Relaxed structures: PdAuAgBi

Hydrostatic pressure was applied to PdAuAgBi. The atoms and the lattice relaxed at each pressure.

PdAuAgBi (R-3m), at 5 GPa, relaxed in PBE (VASP):
{"group": "R-3m", "cell": {"a": 4.738, "c": 23.365}, "sites": [["Ag", "6c", 0, 0, 0.3762], ["Au", "6c", 0, 0, 0.2488], ["Bi", "3a", 0, 0, 0], ["Bi", "3b", 0, 0, 0.5], ["Pd", "6c", 0, 0, 0.1252]]}

PdAuAgBi (R-3m), at 10 GPa, relaxed in PBE (VASP):
{"group": "R-3m", "cell": {"a": 4.683, "c": 23.061}, "sites": [["Ag", "6c", 0, 0, 0.3761], ["Au", "6c", 0, 0, 0.2492], ["Bi", "3a", 0, 0, 0], ["Bi", "3b", 0, 0, 0.5], ["Pd", "6c", 0, 0, 0.1253]]}

PdAuAgBi (R-3m), at 20 GPa, relaxed in PBE (VASP):
{"group": "R-3m", "cell": {"a": 4.596, "c": 22.6}, "sites": [["Ag", "6c", 0, 0, 0.3761], ["Au", "6c", 0, 0, 0.2496], ["Bi", "3a", 0, 0, 0], ["Bi", "3b", 0, 0, 0.5], ["Pd", "6c", 0, 0, 0.1254]]}
